Relaxed structures: Na2CoSnO4

Films of Na2CoSnO4 with (010) faces were cut to different thicknesses. Each has the bulk's composition, and bare surfaces. Indices refer to the conventional cell of the ordered crystal (C2/m). On the hexagonal axes of the simpler crystal in which Co and Sn aren't told apart, (010) is of the type {11-20}. The in-plane lattice was held at the bulk's, and all atoms relaxed.

The (010) surface of Na2CoSnO4 (C2/m), 4.7 Å film, spin-polarized, relaxed in PBE:
24
Lattice="5.5408 0.0002 0 -1.8783 10.8257 0 0 0 16.146" pbc="T T F"
Na 3.796 2.817 6.402
Na -0.134 8.009 6.402
Sn 1.831 5.413 6.486
O 1.562 0.931 6.595
O 2.1 9.895 6.595
O -0.081 4.398 6.762
O 3.744 6.427 6.762
Co 0 0 6.893
Sn 2.77 0 8.073
O 4.456 1.317 8.073
Na 0.853 2.698 8.073
O 2.664 4.19 8.073
Co -0.939 5.413 8.073
O 0.998 6.636 8.073
Na 2.809 8.128 8.073
O -0.794 9.509 8.073
Co 0 0 9.253
O -0.081 4.398 9.384
O 3.744 6.427 9.384
O 1.562 0.931 9.551
O 2.1 9.895 9.551
Na 3.796 2.817 9.744
Sn 1.831 5.413 9.66
Na -0.134 8.009 9.744

The (010) surface of Na2CoSnO4 (C2/m), 7.9 Å film, spin-polarized, relaxed in PBE:
40
Lattice="5.5408 0.0002 0 -1.8783 10.8257 0 0 0 19.292" pbc="T T F"
Na 3.742 2.772 6.436
Na -0.08 8.054 6.436
Sn 1.831 5.413 6.459
O 1.556 0.995 6.634
O 2.106 9.831 6.634
O -0.119 4.351 6.898
O 3.782 6.474 6.898
Co 0 0 6.979
Sn 2.77 0 8.014
O 4.477 1.248 8.111
Na 0.824 2.661 8.082
O 2.609 4.209 8.085
Co -0.939 5.413 8.091
O 1.053 6.617 8.085
Na 2.839 8.165 8.082
O -0.815 9.577 8.111
Co 0 0 9.646
O 1.827 1.071 9.646
Na 3.687 2.787 9.646
O -0.084 4.467 9.646
Sn 1.831 5.413 9.646
O 3.747 6.359 9.646
Na -0.025 8.039 9.646
O 1.836 9.755 9.646
O 4.477 1.248 11.181
Na 0.824 2.661 11.21
O 2.609 4.209 11.207
Co -0.939 5.413 11.201
O 1.053 6.617 11.207
Na 2.839 8.165 11.21
O -0.815 9.577 11.181
Sn 2.77 0 11.278
Co 0 0 12.313
O -0.119 4.351 12.394
O 3.782 6.474 12.394
O 1.556 0.995 12.658
O 2.106 9.831 12.658
Sn 1.831 5.413 12.833
Na 3.742 2.772 12.856
Na -0.08 8.054 12.856
